Relaxed structures: BaIr2P2

In BaIr2P2, one P atom in 10 was replaced by S or Se. All runs used one cell of 25 atoms, in which the atoms and the lattice relaxed.

BaIr2P2 (I4/mmm), relaxed in PBEsol (GPAW):
{"group": "I4/mmm", "cell": {"a": 3.94, "c": 12.563}, "sites": [["Ba", "2a", 0, 0, 0], ["Ir", "4d", 0, 0.5, 0.25], ["P", "4e", 0, 0, 0.353]]}

S substituting for P in BaIr2P2 (I4/mmm), 1 in 10, relaxed in PBEsol (GPAW):
{"group": "I4", "cell": {"a": 8.813, "c": 12.536}, "sites": [["Ba", "2a", 0, 0, 0.7991], ["Ba", "8c", 0.1024, 0.302, 0.3012], ["Ir", "4b", 0, 0.5, 0.0499], ["Ir", "8c", 0.0988, 0.8026, 0.0469], ["Ir", "8c", 0.0991, 0.7997, 0.5509], ["P", "2a", 0, 0, 0.4467], ["P", "8c", 0.1008, 0.3019, 0.9465], ["P", "8c", 0.1029, 0.3014, 0.651], ["S", "2a", 0, 0, 0.1683]]}

Se substituting for P in BaIr2P2 (I4/mmm), 1 in 10, relaxed in PBEsol (GPAW):
{"group": "I4", "cell": {"a": 8.843, "c": 12.614}, "sites": [["Ba", "2a", 0, 0, 0.7975], ["Ba", "8c", 0.1053, 0.3081, 0.303], ["Ir", "4b", 0, 0.5, 0.0498], ["Ir", "8c", 0.0972, 0.7992, 0.5525], ["Ir", "8c", 0.0992, 0.8021, 0.0399], ["P", "2a", 0, 0, 0.4495], ["P", "8c", 0.1022, 0.3038, 0.9468], ["P", "8c", 0.1069, 0.303, 0.648], ["Se", "2a", 0, 0, 0.1927]]}
